CdNi5 (Cmmm)

This crystal was modelled from MgNi5 (Cmmm) by replacing Mg by Cd.

How was it computed?
VASP relaxed the cell in PBEsol, with PBE PAW potentials (Ni, Cd), a 450 eV cutoff, Gaussian smearing of 0.1 eV. That geometry also served for the hybrid HSE06 (our DFT code).

Computing times, on virtual CPUs of a shared AMD EPYC server
Method | k-points | One run
PBEsol (VASP) | 12×12×11 | not given
r2SCAN (our DFT code) | 12×12×11 | 76 s on 2 CPUs
HSE06 (our DFT code) | 10×10×9 | 78 s on 16 CPUs
PBEsol+DMFT (w2dynamics) | 10×10×10 | not given
One run is the wall time to compute the 6-atom cell from scratch, at fixed geometry with those k-points, plus any analysis of its bands, orbitals and charges, which differs between methods. DMFT's k-points and times are for primitive cells, which can have fewer atoms, and one run covers its bands and all the iterations of its loop.

The anisotropy is the energy with the spins across an axis, as a mean over such directions, less that with them along it. Here that axis is the orthorhombic axis of 10.77 Å. It is the spin-orbit part alone, with no dipolar or shape energy, for a perfectly ordered crystal at 0 K, from the magnetic force theorem on a finer k-mesh than the one listed (in the first method, 19×19×18). In tests on 17 metals, PBEsol gave the measured sign for 16, but came within a factor of two for only 10. HSE06 tends to make a metal's bands too wide and its moments too large, so a GGA is often nearer to measurement. Bulk CdNi5 was computed with parallel spins. At its relaxed geometry under PBEsol, the lower of two antiparallel starts ends within 15 meV per magnetic atom, so the true order is left open.

Where are the atoms?
data_CdNi5
_symmetry_space_group_name_H-M 'Cmmm'
_symmetry_Int_Tables_number 65
_cell_length_a 3.619
_cell_length_b 10.766
_cell_length_c 3.605
_cell_angle_alpha 90
_cell_angle_beta 90
_cell_angle_gamma 90
loop_
_atom_site_label
_atom_site_fract_x
_atom_site_fract_y
_atom_site_fract_z
Cd1 0 0 0
Ni1 0 0.5 0.5
Ni2 0 0.3252 0
Ni3 0 0.1761 0.5

What is known of its stability?
At 0 K, PBEsol in our DFT code finds no imaginary vibration at the zone centre. In PBEsol it is unstable against its elements.

What does the calculation predict?
Property | PBEsol | HSE06
Formation energy (eV/atom) | 0.092 | n/a
Spin moment per atom (μB) | 0.33 | 0.63
Volume per atom (Å³) | 11.71 | n/a
Magnetocrystalline anisotropy (positive for an easy axis), in meV/atom | −0.014 | n/a

It has no band gap in PBEsol, and the states at the Fermi level are mainly Ni d. It has none in HSE06 either. Dynamical mean-field theory (PBEsol+DMFT in w2dynamics; U = 8.5 eV and J = 0.93 eV on Ni d) describes the paramagnet at 600 K. Such results depend on U and J. The paramagnet is a Fermi liquid. It has a mass enhancement of 2.2 and no large unscreened d moment.